Relaxed structures: Si5C4Ge

One point defect at a time was put into Si5C4Ge: C vacancy (site 4 of 4); Cu interstitial. The perfect cell has 30 atoms. Its lattice was held, and the atoms relaxed.

A neutral C vacancy (site 4 of 4) in Si5C4Ge (Cm), 30-atom cell, relaxed in r2SCAN (VASP):
29
Lattice="-5.3862 -4.7583 -0.0087 -5.3862 4.7583 -0.0087 3.9062 0 -6.9824" pbc="T T T"
Ge -1.472 -4.429 -6.903
Ge -1.472 -1.915 -6.903
Si -4.912 1.586 -5.709
Si -0.916 -0.077 -5.594
Si -0.916 3.249 -5.594
C -4.418 -1.643 -5.546
C 0.968 0.057 -5.537
Si -3.858 -3.172 -4.551
Si -3.919 -0.132 -4.517
Si -3.919 3.304 -4.517
C -2.011 -0.002 -4.067
C -2.011 3.174 -4.067
C -2.072 -3.172 -3.968
Si -1.518 -1.616 -3.141
Si -6.904 0.03 -3.149
Si -1.512 1.586 -3.102
C -4.945 -3.172 -2.965
C -4.949 -0.031 -2.912
C -4.949 3.203 -2.912
Si -4.388 -1.597 -2.004
Si 0.998 0.011 -1.995
Si -4.394 1.586 -2.041
C -2.533 -1.517 -1.531
C -7.919 -0.069 -1.539
C -2.58 1.586 -1.471
Si -7.675 1.586 -0.648
Si -7.666 -1.612 -0.397
Si -2.28 0.026 -0.388
Ge -5.492 1.586 -0.035

A neutral C vacancy (site 4 of 4) in Si5C4Ge (Cm), 30-atom cell, relaxed in PBEsol (GPAW):
29
Lattice="-5.3964 -4.7417 -0.0095 -5.3964 4.7417 -0.0095 3.9125 0 -7.0109" pbc="T T T"
Ge -1.485 -4.416 -6.938
Ge -1.485 -1.906 -6.938
Si -4.975 1.581 -5.702
C -4.419 -1.635 -5.575
Si -0.91 -0.076 -5.603
C 0.978 0.054 -5.565
Si -0.91 3.237 -5.603
Si -3.851 -3.161 -4.583
Si -3.917 -0.125 -4.538
Si -3.917 3.286 -4.538
C -2.016 0.001 -4.077
C -2.016 3.16 -4.077
C -2.05 -3.161 -4.007
Si -6.908 0.027 -3.158
Si -1.511 -1.608 -3.148
Si -1.508 1.581 -3.109
C -4.948 -3.161 -2.991
C -4.957 -0.032 -2.931
C -4.957 3.193 -2.931
Si -4.399 1.581 -2.058
Si -4.393 -1.593 -2.021
Si 1.004 0.013 -2.011
C -2.538 -1.516 -1.54
C -7.935 -0.064 -1.549
C -2.582 1.581 -1.476
Si -7.723 1.581 -0.625
Si -7.698 -1.598 -0.402
Si -2.301 0.017 -0.392
Ge -5.511 1.581 -0.038

A neutral Cu interstitial in Si5C4Ge (Cm), 30-atom cell, relaxed in r2SCAN (VASP):
31
Lattice="-5.3862 -4.7583 -0.0087 -5.3862 4.7583 -0.0087 3.9062 0 -6.9824" pbc="T T T"
Ge -1.441 -1.162 -6.877
Ge -1.441 4.437 -6.877
Si -0.882 -3.121 -5.637
C -4.368 1.637 -5.568
C -4.291 -1.554 -5.508
C 1.095 0.07 -5.499
Si -0.736 0.453 -5.321
Si -0.736 2.821 -5.321
Si -3.85 0.05 -4.591
Si -3.85 3.224 -4.591
Si -3.776 -3.121 -4.531
C -1.924 -3.121 -4.046
C -2.001 0.043 -3.991
C -2.001 3.231 -3.991
Si -1.452 -1.541 -3.086
Si -6.838 0.057 -3.095
Si -1.476 1.637 -3.122
C -4.881 0.053 -2.994
C -4.881 3.221 -2.994
C -4.835 -3.121 -2.905
Si -4.314 1.637 -2.101
Si -4.319 -1.466 -2.005
Si 1.067 -0.018 -1.997
C -2.528 -1.53 -1.47
C -7.915 0.046 -1.479
C -2.541 1.637 -1.406
Cu -5.829 -3.121 -0.99
Si -7.624 -1.487 -0.355
Si -7.716 1.637 -0.428
Si -2.238 0.003 -0.346
Ge -5.487 1.637 -0.184

A neutral Cu interstitial in Si5C4Ge (Cm), 30-atom cell, relaxed in PBEsol (GPAW):
31
Lattice="-5.3964 -4.7417 -0.0095 -5.3964 4.7417 -0.0095 3.9125 0 -7.0109" pbc="T T T"
Ge -1.447 -1.108 -6.916
Ge -1.447 4.371 -6.916
Si -0.888 -3.11 -5.664
C -4.38 1.632 -5.6
C -4.285 -1.548 -5.534
C 1.111 0.07 -5.525
Si -0.721 0.447 -5.313
Si -0.721 2.816 -5.313
Si -3.763 -3.11 -4.555
Si -3.85 0.057 -4.617
Si -3.85 3.206 -4.617
C -1.924 -3.11 -4.063
C -2.007 0.05 -3.995
C -2.007 3.213 -3.995
Si -1.45 -1.538 -3.093
Si -6.846 0.059 -3.103
Si -1.496 1.632 -3.089
C -4.893 0.054 -3.022
C -4.893 3.209 -3.022
C -4.866 -3.11 -2.937
Si -4.319 1.632 -2.125
Si -4.331 -1.462 -2.035
Si 1.065 -0.016 -2.026
C -2.538 -1.526 -1.486
C -7.934 0.048 -1.496
C -2.542 1.632 -1.402
Cu -5.807 -3.11 -0.951
Si -7.656 -1.477 -0.362
Si -2.26 -0.001 -0.352
Si -7.765 1.632 -0.437
Ge -5.508 1.632 -0.188
